Relaxed structures: CoPtNi

Films of CoPtNi with (100) faces were cut to different thicknesses. Each has the bulk's composition, and bare surfaces. Indices refer to the conventional cell of the ordered crystal (Imm2). The in-plane lattice was held at the bulk's, and all atoms relaxed.

CoPtNi (Imm2), spin-polarized, relaxed in PBE (VASP):
{"group": "Imm2", "cell": {"a": 2.651, "b": 3.638, "c": 7.864}, "sites": [["Co", "2a", 0, 0, 0.3377], ["Ni", "2a", 0, 0, 0.995], ["Pt", "2a", 0, 0, 0.6673]]}

The (100) surface of CoPtNi (Imm2), 4.0 Å film, spin-polarized, relaxed in PBE (VASP):
9
Lattice="3.6378 0 0 0 7.8636 0 0 0 15.657" pbc="T T F"
Pt 1.819 6.554 6.508
Ni 1.819 3.989 6.643
Co 1.819 1.251 6.694
Pt 0 2.645 7.828
Co 0 5.227 7.828
Ni 0 7.858 7.828
Co 1.819 1.251 8.963
Ni 1.819 3.989 9.014
Pt 1.819 6.554 9.149

The (100) surface of CoPtNi (Imm2), 5.3 Å film, spin-polarized, relaxed in PBE (VASP):
12
Lattice="3.6378 0 0 0 7.8636 0 0 0 16.9855" pbc="T T F"
Ni 1.819 4.032 6.632
Pt 1.819 6.56 6.595
Co 1.819 1.218 6.749
Pt 0 2.625 7.621
Ni 0 0.009 7.839
Co 0 5.214 7.797
Ni 1.819 3.941 9.146
Co 1.819 1.282 9.188
Pt 1.819 6.557 9.364
Co 0 5.15 10.236
Ni 0 0.1 10.354
Pt 0 2.628 10.391

The (100) surface of CoPtNi (Imm2), 6.6 Å film, spin-polarized, relaxed in PBE (VASP):
15
Lattice="3.6378 0 0 0 7.8636 0 0 0 18.314" pbc="T T F"
Pt 1.819 6.557 6.55
Co 1.819 1.26 6.733
Ni 1.819 4.002 6.68
Pt 0 2.624 7.724
Ni 0 0.037 7.799
Co 0 5.2 7.823
Co 1.819 1.275 9.157
Ni 1.819 3.937 9.157
Pt 1.819 6.544 9.157
Ni 0 0.037 10.515
Co 0 5.2 10.491
Pt 0 2.624 10.59
Co 1.819 1.26 11.581
Ni 1.819 4.002 11.633
Pt 1.819 6.557 11.763
